Relaxed structures: S

Hydrostatic pressure was applied to S. The atoms and the lattice relaxed at each pressure.

S (Cmcm), relaxed in vdW-DF3-opt1 (Quantum ESPRESSO):
{"group": "Cmcm", "cell": {"a": 9.348, "b": 5.108, "c": 3.853}, "sites": [["S", "8g", 0.1016, 0.1896, 0.75]]}

S (Cmcm), relaxed in SCAN+rVV10 (VASP):
{"group": "Cmcm", "cell": {"a": 9.46, "b": 5.183, "c": 3.855}, "sites": [["S", "8g", 0.099, 0.1864, 0.75]]}

S (Cmcm), relaxed in LDA (SIESTA) (doubtful: it relaxed to a cell whose proportions differ from the given one's by over 8%):
{"group": "Cmcm", "cell": {"a": 9.0, "b": 4.877, "c": 3.775}, "sites": [["S", "8g", 0.106, 0.1974, 0.75]]}

S (Cmcm), at 2 GPa, relaxed in HSE06+D3 (VASP):
{"group": "Cmcm", "cell": {"a": 9.259, "b": 5.045, "c": 3.783}, "sites": [["S", "8g", 0.1003, 0.1854, 0.75]]}

S (Cmcm), at 2 GPa, relaxed in rVV10 (VASP):
{"group": "Cmcm", "cell": {"a": 9.208, "b": 4.929, "c": 3.906}, "sites": [["S", "8g", 0.103, 0.1993, 0.75]]}

S (Cmcm), at 2 GPa, relaxed in r2SCAN+D3(BJ) (our DFT code):
{"group": "Cmcm", "cell": {"a": 9.199, "b": 4.963, "c": 3.803}, "sites": [["S", "8g", 0.102, 0.1938, 0.75]]}

S (Cmcm), at 2 GPa, relaxed in SCAN+rVV10 (VASP):
{"group": "Cmcm", "cell": {"a": 9.206, "b": 4.967, "c": 3.79}, "sites": [["S", "8g", 0.1015, 0.1941, 0.75]]}

S (Cmcm), at 2 GPa, relaxed in LDA (SIESTA):
{"group": "Cmcm", "cell": {"a": 8.836, "b": 4.739, "c": 3.735}, "sites": [["S", "8g", 0.1078, 0.2026, 0.75]]}

S (Cmcm), at 4 GPa, relaxed in HSE06+D3 (VASP):
{"group": "Cmcm", "cell": {"a": 9.011, "b": 4.863, "c": 3.736}, "sites": [["S", "8g", 0.1029, 0.1916, 0.75]]}

S (Cmcm), at 4 GPa, relaxed in rVV10 (VASP):
{"group": "Cmcm", "cell": {"a": 9.041, "b": 4.815, "c": 3.853}, "sites": [["S", "8g", 0.1047, 0.2034, 0.75]]}

S (Cmcm), at 4 GPa, relaxed in r2SCAN+D3(BJ) (our DFT code):
{"group": "Cmcm", "cell": {"a": 9.015, "b": 4.836, "c": 3.754}, "sites": [["S", "8g", 0.1039, 0.1983, 0.75]]}

S (Cmcm), at 4 GPa, relaxed in SCAN+rVV10 (VASP):
{"group": "Cmcm", "cell": {"a": 9.015, "b": 4.839, "c": 3.747}, "sites": [["S", "8g", 0.1035, 0.1986, 0.75]]}

S (Cmcm), at 4 GPa, relaxed in LDA (SIESTA):
{"group": "Cmcm", "cell": {"a": 8.713, "b": 4.655, "c": 3.693}, "sites": [["S", "8g", 0.1091, 0.206, 0.75]]}

S (Cmcm), at 6 GPa, relaxed in rVV10 (VASP):
{"group": "Cmcm", "cell": {"a": 8.916, "b": 4.733, "c": 3.806}, "sites": [["S", "8g", 0.106, 0.2064, 0.75]]}

S (Cmcm), at 6 GPa, relaxed in SCAN+rVV10 (VASP):
{"group": "Cmcm", "cell": {"a": 8.896, "b": 4.751, "c": 3.708}, "sites": [["S", "8g", 0.1047, 0.2017, 0.75]]}

S (Cmcm), at 6 GPa, relaxed in LDA (SIESTA):
{"group": "Cmcm", "cell": {"a": 8.608, "b": 4.592, "c": 3.65}, "sites": [["S", "8g", 0.1102, 0.2091, 0.75]]}

S (Cmcm), at 8 GPa, relaxed in HSE06+D3 (VASP):
{"group": "Cmcm", "cell": {"a": 8.732, "b": 4.66, "c": 3.662}, "sites": [["S", "8g", 0.1058, 0.1989, 0.75]]}

S (Cmcm), at 8 GPa, relaxed in rVV10 (VASP):
{"group": "Cmcm", "cell": {"a": 8.817, "b": 4.672, "c": 3.763}, "sites": [["S", "8g", 0.107, 0.2086, 0.75]]}

S (Cmcm), at 8 GPa, relaxed in r2SCAN+D3(BJ) (our DFT code):
{"group": "Cmcm", "cell": {"a": 8.776, "b": 4.678, "c": 3.675}, "sites": [["S", "8g", 0.1064, 0.2038, 0.75]]}

S (Cmcm), at 8 GPa, relaxed in vdW-DF3-opt1 (Quantum ESPRESSO):
{"group": "Cmcm", "cell": {"a": 8.684, "b": 4.633, "c": 3.667}, "sites": [["S", "8g", 0.1086, 0.2072, 0.75]]}

S (Cmcm), at 8 GPa, relaxed in SCAN+rVV10 (VASP):
{"group": "Cmcm", "cell": {"a": 8.794, "b": 4.676, "c": 3.676}, "sites": [["S", "8g", 0.1057, 0.2044, 0.75]]}

S (Cmcm), at 8 GPa, relaxed in LDA (SIESTA):
{"group": "Cmcm", "cell": {"a": 8.531, "b": 4.526, "c": 3.619}, "sites": [["S", "8g", 0.1112, 0.2115, 0.75]]}
